Relaxed structures: Ti2Fe2RhPtAl2

In Ti2Fe2RhPtAl2, one Al atom in 8 was replaced by Si or Sn. All runs used one cell of 32 atoms, in which the atoms and the lattice relaxed.

Ti2Fe2RhPtAl2 (P-4m2), spin-polarized, relaxed in r2SCAN:
{"group": "P-4m2", "cell": {"a": 4.224, "c": 6.017}, "sites": [["Al", "2g", 0, 0.5, 0.7518], ["Fe", "1a", 0, 0, 0], ["Fe", "1c", 0.5, 0.5, 0.5], ["Pt", "1d", 0, 0, 0.5], ["Rh", "1b", 0.5, 0.5, 0], ["Ti", "2g", 0, 0.5, 0.2449]]}

Si substituting for Al in Ti2Fe2RhPtAl2 (P-4m2), 1 in 8, spin-polarized, relaxed in PBEsol:
32
Lattice="4.184 4.1844 5.986 -4.184 4.1844 -5.986 -4.184 4.1844 5.986" pbc="T T T"
Pt -4.184 4.191 -2.989
Fe -6.225 6.277 -2.958
Fe -2.143 6.277 -2.957
Ti -2.092 4.184 -1.463
Si -4.184 6.277 -1.474
Fe 0 -0.001 0
Fe -4.184 4.219 -0.028
Fe 0 4.185 0
Rh -6.26 6.277 -0.01
Rh -2.108 6.277 -0.01
Fe -4.184 8.334 -0.028
Ti 0 2.092 1.457
Al -2.091 4.185 1.485
Ti -4.184 6.277 1.464
Ti 0 6.277 1.463
Al -6.277 8.369 1.485
Al -2.091 8.369 1.485
Pt 0 4.178 2.997
Fe -2.091 6.277 2.991
Fe 2.091 6.277 2.991
Pt -4.184 8.377 2.988
Ti -2.092 4.185 4.523
Ti 2.092 4.185 4.523
Al -4.184 6.277 4.5
Al 0 6.277 4.499
Ti -2.092 8.369 4.523
Al -4.184 10.461 4.502
Rh -2.083 6.277 5.991
Rh 2.083 6.277 5.991
Ti 0 6.277 7.449
Al -2.093 8.369 7.471
Pt 0 8.361 8.974

Si substituting for Al in Ti2Fe2RhPtAl2 (P-4m2), 1 in 8, spin-polarized, relaxed in r2SCAN:
32
Lattice="4.2106 4.2113 6.0395 -4.2106 4.2113 -6.0395 -4.2106 4.2113 6.0395" pbc="T T T"
Pt -4.211 4.219 -3.015
Fe -6.268 6.317 -2.986
Fe -2.153 6.317 -2.986
Ti -2.106 4.211 -1.479
Si -4.211 6.317 -1.489
Fe -4.211 4.242 -0.026
Fe 0 4.213 0
Rh -6.297 6.317 -0.011
Rh -2.124 6.317 -0.011
Fe -4.211 8.391 -0.026
Fe 0 8.421 0
Ti 0 2.106 1.472
Al -2.105 4.211 1.499
Ti -4.211 6.317 1.48
Ti 0 6.317 1.479
Al -6.316 8.423 1.499
Al -2.105 8.423 1.499
Pt 0 4.204 3.025
Fe -2.104 6.317 3.018
Fe 2.104 6.317 3.018
Pt -4.211 8.431 3.015
Al -4.211 6.317 4.54
Al 0 6.317 4.539
Al -4.211 10.528 4.542
Ti -2.105 4.211 4.561
Ti 2.105 4.211 4.561
Ti -2.105 8.423 4.561
Rh -2.097 6.317 6.043
Rh 2.097 6.317 6.043
Ti 0 6.317 7.518
Al -2.106 8.422 7.538
Pt 0 8.415 9.054

Sn substituting for Al in Ti2Fe2RhPtAl2 (P-4m2), 1 in 8, spin-polarized, relaxed in PBEsol:
32
Lattice="4.2044 4.2107 6.042 -4.2044 4.2107 -6.042 -4.2044 4.2107 6.042" pbc="T T T"
Ti -2.092 4.188 -1.476
Sn -4.204 6.316 -1.507
Rh -2.1 2.105 -0.002
Rh -2.054 6.316 0.041
Ti 0 2.105 1.453
Al -2.11 4.204 1.499
Ti -4.204 6.316 1.513
Ti 0 6.316 1.456
Al -6.298 8.428 1.499
Al -2.11 8.428 1.499
Pt -4.204 4.215 3.031
Pt 0 4.284 2.961
Fe -6.294 6.316 3.032
Fe -2.114 6.316 3.032
Pt 0 8.348 2.961
Pt -4.204 8.417 3.031
Al -4.204 6.316 4.545
Al -4.204 10.527 4.537
Ti -2.113 4.234 4.566
Ti 2.113 4.234 4.566
Al 0 6.316 4.555
Ti -2.113 8.398 4.566
Fe -4.204 4.223 6.027
Rh -2.104 6.316 6.04
Fe -4.204 8.409 6.027
Fe 0 4.244 6.082
Fe 0 8.388 6.082
Rh -2.151 10.527 6.083
Ti 0 6.316 7.527
Al -2.094 8.415 7.541
Fe -2.065 6.316 9.037
Fe 2.065 6.316 9.037

Sn substituting for Al in Ti2Fe2RhPtAl2 (P-4m2), 1 in 8, spin-polarized, relaxed in r2SCAN:
32
Lattice="4.2386 4.2451 6.0819 -4.2386 4.2451 -6.0819 -4.2386 4.2451 6.0819" pbc="T T T"
Ti -2.106 4.222 -1.488
Sn -4.239 6.368 -1.515
Rh -2.115 2.123 -0.004
Rh -2.07 6.368 0.04
Ti 0 2.123 1.463
Al -2.126 4.239 1.509
Ti -4.239 6.368 1.524
Ti 0 6.368 1.472
Al -6.351 8.496 1.509
Al -2.126 8.496 1.509
Pt 0 4.315 2.983
Pt 0 8.42 2.983
Pt -4.239 4.251 3.051
Fe -6.345 6.368 3.052
Fe -2.132 6.368 3.052
Pt -4.239 8.484 3.051
Ti -2.132 4.268 4.594
Ti 2.132 4.268 4.594
Al -4.239 6.368 4.574
Al 0 6.368 4.581
Ti -2.132 8.467 4.594
Al -4.239 10.613 4.568
Fe -4.239 4.257 6.069
Fe 0 4.281 6.121
Rh -2.124 6.368 6.078
Fe -4.239 8.478 6.069
Fe 0 8.454 6.121
Rh -2.169 10.613 6.122
Ti 0 6.368 7.578
Al -2.113 8.484 7.591
Fe -2.083 6.368 9.097
Fe 2.083 6.368 9.097
